Relaxed structures: Ni2AuIn2

Films of Ni2AuIn2 with (100) faces were cut to different thicknesses. Each has the bulk's composition, and bare surfaces. Indices refer to the conventional cell of the ordered crystal (P4/mbm). The in-plane lattice was held at the bulk's, and all atoms relaxed.

Ni2AuIn2 (P4/mbm), relaxed in r2SCAN+rVV10:
{"group": "P4/mbm", "cell": {"a": 6.923, "c": 3.285}, "sites": [["Au", "2a", 0, 0, 0], ["In", "4h", 0.1675, 0.3325, 0.5], ["Ni", "4g", 0.1296, 0.6296, 0]]}

The (100) surface of Ni2AuIn2 (P4/mbm), 3.4 Å film, relaxed in r2SCAN:
5
Lattice="6.9202 0 0 0 3.3417 0 0 0 15.3142" pbc="T T F"
In 1.362 1.671 6.681
Ni 6.179 0 6.761
Au 3.46 0 7.657
Ni 0.741 0 8.553
In 5.558 1.671 8.633

The (100) surface of Ni2AuIn2 (P4/mbm), 3.4 Å film, relaxed in PBEsol:
5
Lattice="6.8992 0 0 0 3.3012 0 0 0 15.3142" pbc="T T F"
In 1.354 1.651 6.668
Ni 6.139 0 6.77
Au 3.45 0 7.657
Ni 0.76 0 8.544
In 5.545 1.651 8.646

The (100) surface of Ni2AuIn2 (P4/mbm), 3.4 Å film, relaxed in r2SCAN+rVV10:
5
Lattice="6.9228 0 0 0 3.2849 0 0 0 15.3142" pbc="T T F"
In 1.36 1.642 6.663
Ni 6.177 0 6.757
Au 3.461 0 7.657
Ni 0.746 0 8.557
In 5.563 1.642 8.651

The (100) surface of Ni2AuIn2 (P4/mbm), 6.9 Å film, relaxed in r2SCAN:
10
Lattice="6.9202 0 0 0 3.3417 0 0 0 18.7637" pbc="T T F"
In 1.304 1.671 6.628
Ni 6.129 0 6.792
Au 3.484 0 7.483
Ni 0.785 0 8.618
In 5.598 1.671 8.708
Ni 4.245 0 10.146
In 2.138 1.671 10.056
Au 0.024 0 11.281
Ni 2.669 0 11.972
In 4.764 1.671 12.136

The (100) surface of Ni2AuIn2 (P4/mbm), 6.9 Å film, relaxed in PBEsol:
10
Lattice="6.8992 0 0 0 3.3012 0 0 0 18.7637" pbc="T T F"
In 1.289 1.651 6.596
Ni 6.079 0 6.8
Au 3.456 0 7.56
Ni 0.811 0 8.582
In 5.613 1.651 8.739
In 2.164 1.651 10.024
Ni 4.261 0 10.182
Au 0.006 0 11.203
Ni 2.629 0 11.964
In 4.739 1.651 12.167

The (100) surface of Ni2AuIn2 (P4/mbm), 6.9 Å film, relaxed in r2SCAN+rVV10:
10
Lattice="6.9228 0 0 0 3.2849 0 0 0 18.7637" pbc="T T F"
In 1.298 1.642 6.593
Ni 6.111 0 6.782
Au 3.477 0 7.523
Ni 0.799 0 8.591
In 5.623 1.642 8.731
In 2.161 1.642 10.033
Ni 4.26 0 10.173
Au 0.016 0 11.241
Ni 2.649 0 11.982
In 4.759 1.642 12.171

The (100) surface of Ni2AuIn2 (P4/mbm), 10.3 Å film, relaxed in r2SCAN:
15
Lattice="6.9202 0 0 0 3.3417 0 0 0 22.2132" pbc="T T F"
In 1.408 1.671 6.621
Ni 6.224 0 6.804
Au 3.604 0 7.521
Ni 0.908 0 8.604
In 5.718 1.671 8.748
In 2.334 1.671 9.948
Ni 4.372 0 10.229
Au 0 0 11.107
Ni 2.548 0 11.984
In 4.586 1.671 12.266
In 1.202 1.671 13.465
Ni 6.012 0 13.609
Au 3.316 0 14.693
Ni 0.696 0 15.409
In 5.512 1.671 15.592

The (100) surface of Ni2AuIn2 (P4/mbm), 10.3 Å film, relaxed in PBEsol:
15
Lattice="6.8992 0 0 0 3.3012 0 0 0 22.2132" pbc="T T F"
In 1.38 1.651 6.617
Ni 6.162 0 6.813
Au 3.565 0 7.569
Ni 0.89 0 8.598
In 5.7 1.651 8.769
In 2.318 1.651 9.937
Ni 4.355 0 10.243
Au 0 0 11.107
Ni 2.544 0 11.97
In 4.581 1.651 12.276
In 1.199 1.651 13.444
Ni 6.009 0 13.615
Au 3.334 0 14.644
Ni 0.737 0 15.4
In 5.519 1.651 15.597

The (100) surface of Ni2AuIn2 (P4/mbm), 10.3 Å film, relaxed in r2SCAN+rVV10:
15
Lattice="6.9228 0 0 0 3.2849 0 0 0 22.2132" pbc="T T F"
In 1.394 1.642 6.597
Ni 6.197 0 6.787
Au 3.589 0 7.539
Ni 0.89 0 8.59
In 5.72 1.642 8.755
In 2.329 1.642 9.928
Ni 4.373 0 10.241
Au 0 0 11.107
Ni 2.55 0 11.972
In 4.594 1.642 12.285
In 1.202 1.642 13.458
Ni 6.033 0 13.623
Au 3.333 0 14.674
Ni 0.725 0 15.426
In 5.529 1.642 15.617
